Relaxed structures: ScCrAs2

Films of ScCrAs2 with (11-20) faces were cut to different thicknesses. Each has the bulk's composition, and bare surfaces. Indices refer to the conventional cell of the ordered crystal (R-3m). On the cubic axes of the simpler crystal in which Sc and Cr aren't told apart, (11-20) is of the type {110}. The in-plane lattice was held at the bulk's, and all atoms relaxed.

ScCrAs2 (R-3m), spin-polarized, relaxed in r2SCAN (VASP):
{"group": "R-3m", "cell": {"a": 3.799, "c": 17.774}, "sites": [["As", "6c", 0, 0, 0.2423], ["Cr", "3b", 0, 0, 0.5], ["Sc", "3a", 0, 0, 0]]}

The (11-20) surface of ScCrAs2 (R-3m), 3.8 Å film, spin-polarized, relaxed in PBEsol (GPAW):
8
Lattice="6.1403 -0.0002 0 -2.2986 6.0878 0 0 0 14.8789" pbc="T T F"
As 1.11 1.399 6.296
As 2.732 4.689 6.296
Sc -1.149 3.044 6.679
Cr 3.07 0 7.023
Cr 1.921 3.044 7.856
Sc 0 0 8.2
As 3.881 1.645 8.583
As -0.04 4.443 8.583

The (11-20) surface of ScCrAs2 (R-3m), 3.8 Å film, spin-polarized, relaxed in r2SCAN (VASP):
8
Lattice="6.3152 0.0396 0 -2.3246 6.1567 0 0 0 14.8789" pbc="T T F"
As 1.109 1.464 6.323
As 2.881 4.732 6.323
Sc -1.162 3.078 6.7
Cr 3.158 0.02 6.973
Cr 1.995 3.098 7.906
Sc 0 0 8.179
As 4.044 1.654 8.556
As -0.053 4.542 8.556

The (11-20) surface of ScCrAs2 (R-3m), 5.6 Å film, spin-polarized, relaxed in PBEsol (GPAW):
12
Lattice="6.1403 -0.0002 0 -2.2986 6.0878 0 0 0 16.7578" pbc="T T F"
As 1.169 1.58 6.378
As 2.673 4.507 6.378
Sc -1.149 3.044 6.555
Cr 3.07 0 6.728
Sc 0 0 8.379
As 3.932 1.547 8.379
Cr 1.921 3.044 8.379
As -0.09 4.54 8.379
Cr 3.07 0 10.03
Sc -1.149 3.044 10.203
As 1.169 1.58 10.38
As 2.673 4.507 10.38

The (11-20) surface of ScCrAs2 (R-3m), 5.6 Å film, spin-polarized, relaxed in r2SCAN (VASP):
12
Lattice="6.3152 0.0396 0 -2.3246 6.1567 0 0 0 16.7578" pbc="T T F"
As 1.144 1.6 6.374
As 2.846 4.597 6.374
Sc -1.162 3.078 6.548
Cr 3.158 0.02 6.689
Sc 0 0 8.379
As 4.073 1.612 8.379
Cr 1.995 3.098 8.379
As -0.083 4.584 8.379
Cr 3.158 0.02 10.069
Sc -1.162 3.078 10.21
As 1.144 1.6 10.384
As 2.846 4.597 10.384

The (11-20) surface of ScCrAs2 (R-3m), 7.5 Å film, spin-polarized, relaxed in PBEsol (GPAW):
16
Lattice="6.1403 -0.0002 0 -2.2986 6.0878 0 0 0 18.6366" pbc="T T F"
As 1.159 1.575 6.337
As 2.682 4.513 6.337
Sc -1.149 3.044 6.68
Cr 3.07 0 6.758
Sc 0 0 8.217
Cr 1.921 3.044 8.291
As 3.905 1.509 8.476
As -0.064 4.579 8.476
As 1.086 1.535 10.161
As 2.756 4.553 10.161
Cr 3.07 0 10.346
Sc -1.149 3.044 10.419
Cr 1.921 3.044 11.879
Sc 0 0 11.957
As 3.832 1.469 12.3
As 0.01 4.619 12.3

The (11-20) surface of ScCrAs2 (R-3m), 7.5 Å film, spin-polarized, relaxed in r2SCAN (VASP):
16
Lattice="6.3152 0.0396 0 -2.3246 6.1567 0 0 0 18.6366" pbc="T T F"
As 1.13 1.609 6.329
As 2.86 4.588 6.329
Cr 3.158 0.02 6.677
Sc -1.162 3.078 6.65
Sc 0 0 8.211
Cr 1.995 3.098 8.313
As 4.043 1.562 8.431
As -0.052 4.634 8.431
As 1.11 1.556 10.206
As 2.881 4.641 10.206
Cr 3.158 0.02 10.324
Sc -1.162 3.078 10.425
Sc 0 0 11.986
Cr 1.995 3.098 11.96
As 4.023 1.509 12.307
As -0.032 4.687 12.307
